Magnetic moments of Co2Ta2VO8 (C2/c)

The starting structure is that of MnZn2Ta2O8 (C2/c), with Mn replaced by V, and Zn replaced by Co.

VASP relaxed the atoms and the lattice in PBE+U, with PBE PAW potentials (O, V_pv, Co, Ta_pv), a 520 eV cutoff, Gaussian smearing of 0.05 eV, U = 3.25 eV on V d, U = 3.32 eV on Co d and 4×4×4 k-points along the computed cell's own vectors. r2SCAN was run once at that geometry, with no U, from the same starting spins. The spins are collinear and spin–orbit coupling is left out, so no moment has an orbital part. An atom's moment is the part within a sphere round it, so the atoms' moments needn't add up to the cell's. In a test, such moments on V to Ni lay typically 0.2 to 0.4 μB from measured ordered moments. In a test, a search of spin orders like the one below ended with antiparallel spins for three in four known antiferromagnets, and with parallel ones for seven in eight ferromagnets.

Computing times, on virtual CPUs of a shared Intel Xeon server
Method | k-points | Work | Runs | Total CPU time
PBE+U (VASP) | 4×4×4 | 1 cell of 26 atoms, relaxed | 16 | 42 h
r2SCAN (VASP) | 4×4×4 | 1 cell of 26 atoms, fixed geometry | 1 | 6.1 h
A total includes any relaxation, mostly from another method's geometry, and further runs for band edges, spin states, other properties or references, whose cells and meshes can differ.

The PBE+U formation energy is against the pure elements, each relaxed by the same method but with no U on V or Co. It includes the fitted corrections of Wang et al. (2021) that the Materials Project uses: −0.687 eV for each O, −1.700 eV for each V and −1.638 eV for each Co. In a test on known compounds, such values lay typically 0.05 eV per atom from measured enthalpies, and over 0.18 in one case of ten. It doesn't show whether the crystal is stable against other compounds.

The crystal is monoclinic (C2/c). Its 26-atom cell in extended XYZ format, in Å:
26
Lattice="9.6971 -2.9966 0.0465 9.6971 2.9966 0.0465 0.0093 0 5.2487" pbc="T T T"
O 11.093 -2.332 0.444
O 8.306 -2.332 2.274
O 8.31 2.332 4.898
O 11.098 2.332 3.068
O 10.874 -0.764 3.178
O 8.534 -0.764 4.788
O 8.529 0.764 2.164
O 10.87 0.764 0.553
O 3.559 0.631 2.338
O 15.84 0.631 0.379
O 13.424 0.883 2.034
O 5.975 0.883 0.683
O 5.979 -0.883 3.307
O 13.429 -0.883 4.659
O 3.563 -0.631 4.963
O 15.845 -0.631 3.003
V 9.704 0.857 3.983
V 9.699 -0.857 1.359
Co 5.32 0.85 4.017
Co 14.089 0.85 3.949
Co 14.084 -0.85 1.325
Co 5.315 -0.85 1.393
Ta 11.972 -2.04 3.937
Ta 7.436 -2.04 4.029
Ta 7.432 2.04 1.404
Ta 11.967 2.04 1.313

Spin moments in μB, in the same order of atoms:
PBE+U: 0.01 0.01 −0.01 −0.01 0.00 0.00 0.00 0.00 0.04 −0.04 −0.03 0.03 −0.03 0.03 −0.04 0.04 2.66 −2.66 2.70 −2.70 2.70 −2.70 0.00 0.00 0.00 0.00
r2SCAN: 0.00 0.01 −0.01 0.00 0.00 0.00 0.00 0.00 0.05 −0.05 −0.04 0.04 −0.04 0.04 −0.05 0.05 2.55 −2.55 2.65 −2.65 2.65 −2.65 0.00 0.00 0.00 0.00

Property | Method and value
Net spin moment of the 26-atom cell | PBE+U gives 0.00 μB, r2SCAN gives 0.00 μB
Formation energy | PBE+U gives −2.556 eV/atom
Volume | PBE+U gives 11.73 Å³ per atom

In PBE+U the state given has antiparallel spins that cancel, and a gap at the computed k-points. Its spins started with sizes of 3 μB on V and 0.6 μB on Co. The crystal was first relaxed from a start with parallel spins, and two other patterns of signs were then tried at that geometry. The lower lay 13 meV per atom of Co or V below the first state, so it was relaxed in its turn and is the one given. The first had parallel spins, with a net moment of 18.00 μB for this cell. An order that wasn't tried may lie lower. The relaxation kept the symmetry of the atoms and their starting spins. Any distortions of under 0.02 Å were then averaged out.